Relaxed structures: ZrTi3Fe4

One point defect at a time was put into ZrTi3Fe4: Ti vacancy (site 3 of 3); Fe vacancy. The perfect cell has 32 atoms. Its lattice was held, and the atoms relaxed.

A neutral Ti vacancy (site 3 of 3) in ZrTi3Fe4 (P4/mmm), 32-atom cell, relaxed in r2SCAN:
{"group": "I4/mmm", "cell": {"a": 8.47, "c": 11.998}, "sites": [["Fe", "16n", 0, 0.2485, 0.1201], ["Fe", "16n", 0, 0.2556, 0.3774], ["Ti", "2a", 0, 0, 0], ["Ti", "4c", 0, 0.5, 0], ["Ti", "4d", 0, 0.5, 0.25], ["Ti", "4e", 0, 0, 0.2603], ["Ti", "8h", 0.2427, 0.2427, 0.5], ["Zr", "8f", 0.25, 0.25, 0.25]]}

A neutral Ti vacancy (site 3 of 3) in ZrTi3Fe4 (P4/mmm), 32-atom cell, relaxed in PBEsol:
{"group": "I4/mmm", "cell": {"a": 8.395, "c": 11.919}, "sites": [["Fe", "16n", 0, 0.2485, 0.1199], ["Fe", "16n", 0, 0.2545, 0.3779], ["Ti", "2a", 0, 0, 0], ["Ti", "4c", 0, 0.5, 0], ["Ti", "4d", 0, 0.5, 0.25], ["Ti", "4e", 0, 0, 0.2599], ["Ti", "8h", 0.243, 0.243, 0.5], ["Zr", "8f", 0.25, 0.25, 0.25]]}

A neutral Ti vacancy (site 3 of 3) in ZrTi3Fe4 (P4/mmm), 32-atom cell, relaxed in r2SCAN+rVV10:
{"group": "I4/mmm", "cell": {"a": 8.447, "c": 11.966}, "sites": [["Fe", "16n", 0, 0.2485, 0.1201], ["Fe", "16n", 0, 0.2552, 0.3774], ["Ti", "2a", 0, 0, 0], ["Ti", "4c", 0, 0.5, 0], ["Ti", "4d", 0, 0.5, 0.25], ["Ti", "4e", 0, 0, 0.2604], ["Ti", "8h", 0.2426, 0.2426, 0.5], ["Zr", "8f", 0.25, 0.25, 0.25]]}

A neutral Fe vacancy in ZrTi3Fe4 (P4/mmm), 32-atom cell, relaxed in r2SCAN (doubtful: the result may have an error that comes from the set-up or the analysis):
{"group": "Imm2", "cell": {"a": 8.47, "b": 8.47, "c": 11.998}, "sites": [["Fe", "2a", 0, 0, 0.121], ["Fe", "2a", 0, 0, 0.3791], ["Fe", "2a", 0, 0, 0.6225], ["Fe", "2a", 0, 0, 0.8783], ["Fe", "2b", 0, 0.5, 0.1177], ["Fe", "2b", 0, 0.5, 0.6216], ["Fe", "2b", 0, 0.5, 0.8796], ["Fe", "8e", 0.2476, 0.2525, 0.8795], ["Fe", "8e", 0.2497, 0.2494, 0.6209], ["Ti", "4c", 0.2461, 0.5, 0.4992], ["Ti", "4c", 0.2488, 0, 0.5018], ["Ti", "4d", 0, 0.2439, 0.7483], ["Ti", "4d", 0, 0.2475, 0.2498], ["Ti", "4d", 0, 0.2501, 0.9989], ["Ti", "4d", 0, 0.2568, 0.4951], ["Zr", "4c", 0.2359, 0.5, 0.2559], ["Zr", "4c", 0.2468, 0.5, 0.7503]]}

A neutral Fe vacancy in ZrTi3Fe4 (P4/mmm), 32-atom cell, relaxed in PBEsol (doubtful: the result may have an error that comes from the set-up or the analysis):
{"group": "Imm2", "cell": {"a": 8.395, "b": 8.395, "c": 11.919}, "sites": [["Fe", "2a", 0, 0, 0.1177], ["Fe", "2a", 0, 0, 0.6211], ["Fe", "2a", 0, 0, 0.8799], ["Fe", "2b", 0, 0.5, 0.121], ["Fe", "2b", 0, 0.5, 0.3792], ["Fe", "2b", 0, 0.5, 0.6224], ["Fe", "2b", 0, 0.5, 0.8783], ["Fe", "8e", 0.2477, 0.2477, 0.8797], ["Fe", "8e", 0.2496, 0.2507, 0.6208], ["Ti", "4c", 0.2465, 0, 0.4995], ["Ti", "4c", 0.2488, 0.5, 0.502], ["Ti", "4d", 0, 0.2435, 0.4951], ["Ti", "4d", 0, 0.2498, 0.9987], ["Ti", "4d", 0, 0.2537, 0.2493], ["Ti", "4d", 0, 0.2569, 0.7482], ["Zr", "4c", 0.2354, 0, 0.256], ["Zr", "4c", 0.2461, 0, 0.7505]]}

A neutral Fe vacancy in ZrTi3Fe4 (P4/mmm), 32-atom cell, relaxed in r2SCAN+rVV10 (doubtful: the result may have an error that comes from the set-up or the analysis):
{"group": "Imm2", "cell": {"a": 8.447, "b": 8.447, "c": 11.966}, "sites": [["Fe", "2a", 0, 0, 0.1176], ["Fe", "2a", 0, 0, 0.6217], ["Fe", "2a", 0, 0, 0.8795], ["Fe", "2b", 0, 0.5, 0.121], ["Fe", "2b", 0, 0.5, 0.3791], ["Fe", "2b", 0, 0.5, 0.6225], ["Fe", "2b", 0, 0.5, 0.8782], ["Fe", "8e", 0.2475, 0.2474, 0.8795], ["Fe", "8e", 0.2497, 0.2506, 0.621], ["Ti", "4c", 0.2459, 0, 0.4991], ["Ti", "4c", 0.2487, 0.5, 0.5018], ["Ti", "4d", 0, 0.2431, 0.4951], ["Ti", "4d", 0, 0.25, 0.9989], ["Ti", "4d", 0, 0.2523, 0.2499], ["Ti", "4d", 0, 0.2561, 0.7483], ["Zr", "4c", 0.2358, 0, 0.2559], ["Zr", "4c", 0.2468, 0, 0.7503]]}
